Relaxed structures: Nb3Ru5Co2Ag2

One point defect at a time was put into Nb3Ru5Co2Ag2: Nb-on-Co antisite (next to 1 Co, 4 Nb and 7 Ru); Ag-on-Ru antisite (next to 2 Co, 4 Nb and 6 Ru); C interstitial. The perfect cell has 24 atoms. Its lattice was held, and the atoms relaxed.

Nb3Ru5Co2Ag2 (Pm), spin-polarized, relaxed in PBEsol:
{"group": "Pm", "cell": {"a": 5.464, "b": 3.802, "c": 8.587, "beta": 107.51}, "sites": [["Ag", "1a", 0.5009, 0, 0.9931], ["Ag", "1b", 0.6657, 0.5, 0.8311], ["Co", "1b", 0.1526, 0.5, 0.8258], ["Co", "1b", 0.9975, 0.5, 0.5019], ["Nb", "1a", 0.0215, 0, 0.0096], ["Nb", "1a", 0.3027, 0, 0.6446], ["Nb", "1a", 0.676, 0, 0.3495], ["Ru", "1a", 0.1611, 0, 0.3327], ["Ru", "1a", 0.8487, 0, 0.6687], ["Ru", "1b", 0.337, 0.5, 0.1646], ["Ru", "1b", 0.4984, 0.5, 0.499], ["Ru", "1b", 0.8378, 0.5, 0.1792]]}

Nb3Ru5Co2Ag2 (Pm), spin-polarized, relaxed in r2SCAN (doubtful):
{"group": "Pm", "cell": {"a": 5.516, "b": 3.831, "c": 8.717, "beta": 107.82}, "sites": [["Ag", "1a", 0.4941, 0, 0.9902], ["Ag", "1b", 0.667, 0.5, 0.8308], ["Co", "1b", 0.1549, 0.5, 0.8268], ["Co", "1b", 0.9991, 0.5, 0.4976], ["Nb", "1a", 0.0176, 0, 0.0186], ["Nb", "1a", 0.3045, 0, 0.6383], ["Nb", "1a", 0.6788, 0, 0.351], ["Ru", "1a", 0.161, 0, 0.3333], ["Ru", "1a", 0.8514, 0, 0.6684], ["Ru", "1b", 0.3361, 0.5, 0.1666], ["Ru", "1b", 0.5036, 0.5, 0.5001], ["Ru", "1b", 0.832, 0.5, 0.1781]]}

A neutral Nb-on-Co antisite (next to 1 Co, 4 Nb and 7 Ru) in Nb3Ru5Co2Ag2 (Pm), 24-atom cell, spin-polarized, relaxed in PBEsol:
24
Lattice="-5.4634 3.8023 -0.0493 -5.4634 -3.8023 -0.0493 2.8056 0 8.2152" pbc="T T T"
Nb -10.83 -0.011 -0.021
Nb -5.367 0.011 0.028
Ru -4.125 -1.901 1.324
Ru -4.055 1.901 1.301
Ru -6.892 -1.901 1.422
Ru -6.806 1.901 1.352
Nb -2.779 -0.163 2.726
Ru -5.499 0.02 2.685
Ru -0.036 -0.02 2.735
Nb -8.242 0.163 2.676
Ru -4.081 1.901 3.971
Ru -4.099 -1.901 4.104
Co -1.36 -1.901 4.092
Nb -1.495 1.901 4.168
Nb 0.05 -0.143 5.32
Nb -5.413 0.143 5.27
Ru -8.025 0.09 5.418
Ru -2.561 -0.09 5.468
Ag -4.068 -1.901 6.801
Co -1.332 -1.901 6.786
Ag -3.912 1.901 6.753
Co -1.267 1.901 6.818
Ag -5.362 0.041 8.077
Ag 0.101 -0.041 8.127

A neutral Nb-on-Co antisite (next to 1 Co, 4 Nb and 7 Ru) in Nb3Ru5Co2Ag2 (Pm), 24-atom cell, spin-polarized, relaxed in r2SCAN (doubtful):
24
Lattice="-5.5157 3.8312 -0.0302 -5.5157 -3.8312 -0.0302 2.8028 0 8.3138" pbc="T T T"
Nb -5.474 -3.803 0.123
Nb -5.474 -0.028 0.123
Ru -4.146 1.916 1.319
Ru -4.206 -1.916 1.387
Ru -6.917 1.916 1.372
Ru -7.02 -1.916 1.477
Nb -2.828 -0.167 2.746
Nb -8.344 0.167 2.716
Ru -5.584 0.025 2.754
Ru -0.069 -0.025 2.785
Ru -4.089 1.916 4.024
Co -6.888 1.916 4.057
Ru -4.156 -1.916 4.181
Nb -1.539 1.916 4.29
Nb 0.118 -0.154 5.347
Nb -5.397 0.154 5.317
Ru -8.079 0.141 5.522
Ru -2.563 -0.141 5.552
Ag -3.907 1.916 6.847
Ag -4.143 -1.916 6.911
Co -1.35 -1.916 6.879
Co -1.259 1.916 6.925
Ag 0.042 -0.067 8.21
Ag -5.473 0.067 8.18

A neutral Ag-on-Ru antisite (next to 2 Co, 4 Nb and 6 Ru) in Nb3Ru5Co2Ag2 (Pm), 24-atom cell, spin-polarized, relaxed in PBEsol:
24
Lattice="-5.4634 3.8023 -0.0493 -5.4634 -3.8023 -0.0493 2.8056 0 8.2152" pbc="T T T"
Nb -5.372 0 0.03
Ru -4.069 -1.902 1.295
Ru -4.069 1.902 1.295
Ru -6.837 -1.899 1.38
Ru -6.837 1.899 1.38
Ru -5.463 0 2.678
Ag 0.006 0 2.742
Nb -8.086 0 2.766
Nb -2.775 0 2.826
Ru -4.052 -1.907 4.059
Co -1.35 -1.917 4.126
Ru -4.052 1.907 4.059
Co -1.35 1.917 4.126
Nb -5.522 0 5.229
Ru -8.071 0 5.398
Ru -2.609 0 5.425
Nb -0.095 0 5.395
Ag -4.033 -1.895 6.767
Co -1.348 -1.896 6.754
Ag -4.033 1.895 6.767
Co -1.348 1.896 6.754
Nb -8.022 0 8.114
Ag -5.361 0 8.09
Ag 0.099 0 8.161

A neutral Ag-on-Ru antisite (next to 2 Co, 4 Nb and 6 Ru) in Nb3Ru5Co2Ag2 (Pm), 24-atom cell, spin-polarized, relaxed in r2SCAN (doubtful):
24
Lattice="-5.5157 3.8312 -0.0302 -5.5157 -3.8312 -0.0302 2.8028 0 8.3138" pbc="T T T"
Nb -10.96 0 -0.014
Nb -5.472 0 0.132
Ru -4.132 -1.92 1.316
Ru -4.132 1.92 1.316
Ru -6.94 -1.918 1.427
Ru -6.94 1.918 1.427
Ru -5.509 0 2.731
Nb -8.156 0 2.843
Ag 0.003 0 2.772
Nb -2.819 0 2.892
Ru -4.093 -1.923 4.144
Co -1.347 -1.908 4.143
Ru -4.093 1.923 4.144
Co -1.347 1.908 4.143
Nb -5.579 0 5.268
Nb -0.076 0 5.429
Ru -8.15 0 5.517
Ru -2.633 0 5.519
Ag -4.092 -1.903 6.871
Co -1.385 -1.905 6.854
Ag -4.092 1.903 6.871
Co -1.385 1.905 6.854
Ag -5.463 0 8.194
Ag 0.048 0 8.248

A neutral C interstitial in Nb3Ru5Co2Ag2 (Pm), 24-atom cell, spin-polarized, relaxed in PBEsol:
25
Lattice="-5.4634 3.8023 -0.0493 -5.4634 -3.8023 -0.0493 2.8056 0 8.2152" pbc="T T T"
C -5.303 -1.825 0.003
Nb -5.366 0.309 -0.001
Nb -5.366 3.645 -0.001
Ru -6.771 -1.825 1.389
Ru -3.975 -1.825 1.439
Ru -6.828 1.977 1.429
Ru -3.991 1.977 1.374
Ru -5.449 0.085 2.683
Ru 0.015 0.067 2.732
Nb -8.144 0.059 2.821
Nb -2.681 0.093 2.871
Co -6.816 -1.825 4.031
Ru -4.076 -1.825 4.052
Co -1.366 -1.825 4.124
Ru -4.086 1.977 4.056
Nb -5.549 0.077 5.22
Nb -0.086 0.075 5.269
Ru -8.1 0.058 5.376
Ru -2.637 0.094 5.426
Ag -4.107 -1.825 6.728
Co -1.416 -1.825 6.695
Ag -4.116 1.977 6.729
Co -1.353 1.977 6.723
Ag -5.362 0.081 8.106
Ag 0.102 0.071 8.155

A neutral C interstitial in Nb3Ru5Co2Ag2 (Pm), 24-atom cell, spin-polarized, relaxed in r2SCAN (doubtful):
25
Lattice="-5.5157 3.8312 -0.0302 -5.5157 -3.8312 -0.0302 2.8028 0 8.3138" pbc="T T T"
C -5.36 -1.839 0.045
Nb -5.461 0.293 0.08
Nb -5.461 3.692 0.08
Ru -6.871 -1.839 1.435
Ru -4.043 1.992 1.416
Ru -4.02 -1.839 1.492
Ru -6.926 1.992 1.461
Ru -5.527 0.087 2.74
Ru -0.011 0.067 2.771
Nb -8.231 0.064 2.893
Nb -2.715 0.09 2.924
Co -6.878 -1.839 4.087
Ru -4.105 -1.839 4.135
Ru -4.12 1.992 4.128
Co -1.379 -1.839 4.169
Nb -5.582 0.084 5.263
Nb -0.066 0.069 5.293
Ru -8.166 0.052 5.485
Ru -2.65 0.102 5.515
Ag -4.164 -1.839 6.823
Co -1.441 -1.839 6.783
Ag -4.164 1.992 6.835
Co -1.391 1.992 6.799
Ag -5.474 0.078 8.204
Ag 0.042 0.075 8.234
